SrCr2Co6P5 (Pmmn)

The starting structure is that of PrCo8P5 (Pmmn), with the Co on one of its sites replaced by Cr, and Pr replaced by Sr.

Method
VASP relaxed the atoms and the lattice in PBE, with PBE PAW potentials (P, Cr_pv, Co, Sr_sv), a 520 eV cutoff, Gaussian smearing of 0.1 eV and 8×3×3 k-points along the computed cell's own vectors. The spins are collinear and spin–orbit coupling is left out, so no moment has an orbital part. An atom's moment is the part within a sphere round it, so the atoms' moments needn't add up to the cell's. In a test, such moments on V to Ni lay typically 0.2 to 0.4 μB from measured ordered moments. In a test, a search of spin orders like the one below ended with antiparallel spins for three in four known antiferromagnets, and with parallel ones for seven in eight ferromagnets.

Computing times, on virtual CPUs of a shared server
Method | k-points | Work | Runs | Total CPU time
PBE (VASP) | 8×3×3 | 1 cell of 28 atoms, relaxed | 5 | 7.9 h
A total includes any relaxation, mostly from another method's geometry, and further runs for band edges, spin states, other properties or references, whose cells and meshes can differ.

The PBE formation energy is against the pure elements, each relaxed by the same method, and has no fitted corrections. In a test on known compounds, such values lay typically 0.05 eV per atom from measured enthalpies, and over 0.18 in one case of ten. It doesn't show whether the crystal is stable against other compounds.

Results
Property | Method and value
Net spin moment of the 28-atom cell | PBE gives 3.20 μB
Formation energy | PBE gives −0.583 eV/atom
Volume | PBE gives 12.76 Å³ per atom

In PBE the state given has antiparallel spins that don't cancel, and no gap or one of under 0.1 eV. Its spins started with sizes of 3 μB on Cr and 2.5 μB on Co. The crystal was first relaxed from a start with parallel spins, and two other patterns of signs were then tried at that geometry. The first state is the one given. The nearest other had antiparallel spins that cancel, and lay within 1 meV per atom of Cr of it, above or below. So small a difference leaves the true order open. The relaxation kept the symmetry of the atoms and their starting spins. Any distortions of under 0.02 Å were then averaged out.

Structure
The crystal is orthorhombic (Pmmn). Its 28-atom cell in POSCAR format:
SrCr2Co6P5
1.0
3.5575 0 0
0 10.6949 0
0 0 9.3919
P Cr Co Sr
10 4 12 2
Direct
0.5 0.8857 0.07
0.5 0.1143 0.07
0 0.6143 0.93
0 0.3857 0.93
0.5 0.8098 0.6571
0.5 0.1902 0.6571
0 0.6902 0.3429
0 0.3098 0.3429
0.5 0.5 0.6107
0 0 0.3893
0.5 0.7419 0.8915
0.5 0.2581 0.8915
0 0.7581 0.1085
0 0.2419 0.1085
0.5 0.6678 0.4827
0.5 0.3322 0.4827
0 0.8322 0.5173
0 0.1678 0.5173
0.5 0.8532 0.3061
0.5 0.1468 0.3061
0 0.6468 0.6939
0 0.3532 0.6939
0.5 0.5 0.8384
0 0 0.1616
0 0.5 0.4632
0.5 0 0.5368
0.5 0.5 0.1778
0 0 0.8222

Spin moments in μB, in the same order of atoms:
PBE: −0.04 −0.04 −0.04 −0.04 −0.01 −0.01 −0.01 −0.01 0.01 0.01 1.22 1.22 1.22 1.22 −0.12 −0.12 −0.12 −0.12 −0.24 −0.24 −0.24 −0.24 −0.16 −0.16 −0.06 −0.06 0.00 0.00